Triclinic Na7LiB4O10 from first principles

This crystal was built from Na4B2O5 (C2/c) by replacing 12.5% of the Na by Li in an ordered pattern.

Method
We optimised the atoms and lattice with plane-wave PBE in VASP. We then ran the hybrid PBE0@PBE (GPAW) on the result. For comparison we relaxed it with the machine-learned potential MACE-MPA-0.

Computing times, on virtual CPUs of a shared server
Method | k-points | One run
PBE (VASP) | 3×3×3 | not given
r2SCAN (GPAW) | 3×3×3 | 8.4 min on 8 CPUs
PBE0@PBE (GPAW) | 2×2×2 | 2.8 min on 4 CPUs
MACE-MPA-0 | n/a | under 1 s on 1 CPU
One run is the wall time to compute the 22-atom cell from scratch, at fixed geometry with those k-points, plus any analysis of its bands, orbitals and charges, which differs between methods.

Structure
The crystal is triclinic (P1). Its primitive cell in extended XYZ format, in Å:
22
Lattice="1.8884 -4.0703 4.9887 1.7688 3.8462 4.8519 -6.5228 0.0945 0.0446" pbc="T T T"
B -0.737 -2.652 4.075
B 1.054 -2.897 5.849
B -2.088 2.625 5.787
B -3.979 2.696 4.06
O -2.892 3.303 4.775
O 0.113 -3.454 4.925
O -4.685 1.671 4.642
O -1.338 1.557 5.37
O 0.98 0.864 7.598
O -0.583 0.46 2.007
O -3.911 -0.735 2.211
O -2.363 -0.85 7.808
O -1.448 -1.634 4.647
O 1.675 -1.716 5.514
Li 0.665 2.27 6.188
Na -0.14 2.545 3.445
Na -3.413 -2.526 3.607
Na -2.758 -2.687 6.4
Na -3.768 0.294 6.307
Na -2.262 0.231 3.559
Na 0.879 -0.399 3.628
Na -0.522 -0.391 6.338

Properties
Property | PBE | PBE0@PBE | MACE-MPA-0
Band gap (eV) | 3.67 | 6.15 | n/a
Formation energy (eV/atom) | −2.110 | n/a | −2.225
Volume per atom (Å³) | 11.57 | n/a | 11.68
Bulk modulus (GPa) | n/a | n/a | 46

In PBE the gap is indirect; the valence edge is mainly O p; the conduction edge is mainly Na s and O s.

Stability
At 0 K, MACE-MPA-0 finds no imaginary vibration at the zone centre. Its PBE energy of mixing from Na4B2O5 and Li4B2O5 in the C2/c structure is +12 meV/atom.